Relaxed structures: Cd3Hg2Se2Te3

The amount of P in Cd3Hg2Se2Te3 was varied, by putting it in place of one Te atom (next to 3 Cd and 1 Hg) in cells of 30 and 20 atoms. In each cell the atoms and the lattice relaxed.

Cd3Hg2Se2Te3 (R3m), relaxed in PBEsol (VASP):
{"group": "R3m", "cell": {"a": 4.493, "c": 54.911}, "sites": [["Cd", "3a", 0, 0, 0.3954], ["Cd", "3a", 0, 0, 0.6049], ["Cd", "3a", 0, 0, 0.7982], ["Hg", "3a", 0, 0, 0.0004], ["Hg", "3a", 0, 0, 0.2011], ["Se", "3a", 0, 0, 0.3475], ["Se", "3a", 0, 0, 0.9515], ["Te", "3a", 0, 0, 0.1502], ["Te", "3a", 0, 0, 0.5534], ["Te", "3a", 0, 0, 0.7473]]}

P substituting for Te (next to 3 Cd and 1 Hg) in Cd3Hg2Se2Te3 (R3m), 11.1% P, relaxed in r2SCAN (VASP):
30
Lattice="-0.012 -7.778 -0.0135 -6.73 -3.8994 0.0135 2.294 -1.3244 -18.3831" pbc="T T T"
Hg -2.197 -9.118 -18.369
Hg -4.431 -5.227 -18.357
Hg 0.056 -5.216 -18.369
Se -4.435 -10.416 -17.56
Se -2.184 -6.524 -17.568
Se 0.061 -2.628 -17.56
Cd -4.452 -10.424 -14.903
Cd -2.219 -6.504 -14.91
Cd 0.059 -2.61 -14.903
Te 0.036 -7.806 -13.851
Te -4.436 -7.829 -13.843
Te -2.18 -3.922 -13.843
Cd 0.191 -7.895 -10.986
Cd -4.469 -7.602 -10.984
Cd -2.393 -4.006 -10.984
P -4.445 -5.218 -10.215
Te -2.216 -9.099 -10.099
Te 0.03 -5.208 -10.099
Hg -4.479 -5.199 -7.788
Hg -2.258 -9.085 -7.29
Hg -0.003 -5.18 -7.29
Te -4.487 -10.493 -6.299
Te -2.318 -6.446 -6.294
Te 0.102 -2.545 -6.299
Cd -4.504 -10.386 -3.461
Cd -2.269 -6.475 -3.452
Cd 0 -2.584 -3.461
Se -4.496 -7.797 -2.678
Se -0.022 -7.772 -2.693
Se -2.238 -3.886 -2.678

P substituting for Te (next to 3 Cd and 1 Hg) in Cd3Hg2Se2Te3 (R3m), 11.1% P, relaxed in PBEsol (VASP):
30
Lattice="-0.0053 -7.7203 -0.0152 -6.6833 -3.8647 0.0152 2.2881 -1.321 -18.1606" pbc="T T T"
Hg -2.174 -9.047 -18.128
Hg -4.398 -5.184 -18.111
Hg 0.06 -5.179 -18.128
Se -4.397 -10.334 -17.353
Se -2.164 -6.474 -17.36
Se 0.063 -2.61 -17.353
Cd -4.413 -10.343 -14.72
Cd -2.198 -6.454 -14.725
Cd 0.062 -2.591 -14.72
Te -4.403 -7.767 -13.674
Te 0.041 -7.747 -13.685
Te -2.164 -3.889 -13.674
Cd 0.205 -7.842 -10.855
Cd -4.428 -7.542 -10.848
Cd -2.371 -3.98 -10.848
P -4.411 -5.177 -10.08
Te -2.192 -9.031 -9.998
Te 0.037 -5.171 -9.998
Hg -4.438 -5.161 -7.653
Hg -2.221 -9.02 -7.211
Hg 0.012 -5.152 -7.211
Te -4.44 -10.408 -6.236
Te -2.287 -6.403 -6.232
Te 0.105 -2.536 -6.236
Cd -4.457 -10.31 -3.42
Cd -2.236 -6.432 -3.414
Cd 0.011 -2.57 -3.42
Se -0.006 -7.72 -2.661
Se -4.452 -7.738 -2.647
Se -2.213 -3.86 -2.647

P substituting for Te (next to 3 Cd and 1 Hg) in Cd3Hg2Se2Te3 (R3m), 16.7% P, relaxed in r2SCAN (VASP):
20
Lattice="-2.2243 -3.8526 0 -2.2235 3.8522 -0.0003 -2.2261 1.2852 -37.0501" pbc="T T T"
Hg -2.23 1.288 -36.893
Se -4.454 0.003 -36.087
Cd -4.454 0.003 -33.41
Te -4.453 2.571 -32.312
Cd -4.449 2.569 -29.314
P -2.225 1.285 -28.805
Hg -2.225 1.285 -26.364
Te -4.448 0 -24.999
Cd -4.447 -0.001 -22.179
Se -4.447 2.567 -21.341
Hg -4.446 2.567 -18.683
Se -2.222 1.283 -17.803
Cd -2.223 1.283 -15.178
Te -4.446 -0.001 -14.06
Cd -4.447 -0.001 -11.259
Te -2.223 -1.285 -10.145
Hg -2.224 -1.284 -7.341
Te -2.224 1.284 -6.211
Cd -2.227 1.286 -3.338
Se -4.45 0.001 -2.568

P substituting for Te (next to 3 Cd and 1 Hg) in Cd3Hg2Se2Te3 (R3m), 16.7% P, relaxed in PBEsol (VASP):
20
Lattice="-2.2034 -3.8165 0 -2.2035 3.8165 0 -2.2036 1.2722 -36.7479" pbc="T T T"
Hg -2.205 1.273 -36.582
Se -4.408 0.001 -35.787
Cd -4.41 0.002 -33.143
Te -4.409 2.546 -32.03
Cd -4.406 2.544 -29.078
P -2.202 1.272 -28.575
Hg -2.202 1.271 -26.136
Te -4.405 -0.001 -24.806
Cd -4.404 -0.002 -22.004
Se -4.405 2.543 -21.175
Hg -4.406 2.544 -18.526
Se -2.203 1.272 -17.665
Cd -2.204 1.273 -15.06
Te -4.408 0 -13.948
Cd -4.406 0 -11.174
Te -2.203 -1.273 -10.063
Hg -2.205 -1.271 -7.281
Te -2.205 1.273 -6.159
Cd -2.204 1.273 -3.31
Se -4.408 0.001 -2.537
